Computed properties of Pb2ZnS2Se (P-3m1)

This crystal was built from Pb2CdS2Se (P-3m1; itself made from PbS by substitution) by replacing Cd by Zn.

We optimised the atoms and lattice with plane-wave PBEsol in VASP, keeping the symmetry. We then ran LAK (VASP) on the result. For comparison we relaxed it with the machine-learned potential PET-OMat-S.

Computing times, on virtual CPUs of a shared server
Method | k-points | One run
PBEsol (VASP) | 11×11×4 | 2.2 min on 1 CPU
LAK (VASP) | 11×11×4 | 9.4 min on 4 CPUs
PET-OMat-S | n/a | under 1 s on 1 CPU
One run is the wall time to compute the 6-atom cell from scratch, at fixed geometry with those k-points, plus any analysis of its bands, orbitals and charges, which differs between methods.

A machine-learned potential finds that this structure, once disturbed, distorts and gains at least 64 meV per atom. The density of states is a broadened average over interpolated bands, and can be 20% or more from the value at the Fermi level itself. The orbitals' densities at the program's own Fermi level add up to more than the PBEsol density of states. Two such values in three are over 10% too low, and some by half. Spin-orbit coupling is left out of the properties listed below, though the crystal holds Pb. The formation energy's elemental references include the S8 molecule.

The crystal is trigonal (P-3m1). Its primitive cell in fractional coordinates:
a, b, c = 3.984, 3.984, 9.997 Å; α, β, γ = 90°, 90°, 120°
S 0.3333 0.6667 0.6268
S 0.6667 0.3333 0.3732
Se 0 0 0
Zn 0 0 0.5
Pb 0.6667 0.3333 0.8088
Pb 0.3333 0.6667 0.1912

Method | Band gap (eV) | Formation energy (eV/atom) | Volume per atom (Å³) | Density of states at E_F (states/eV per atom)
PBEsol | 0.00 | −0.467 | 22.91 | 0.03
PET-OMat-S | n/a | −0.465 | 24.07 | n/a
LAK | 0.38 | n/a | n/a | n/a

It has no band gap in PBEsol.

At 0 K, PET-OMat-S finds it unstable against strain.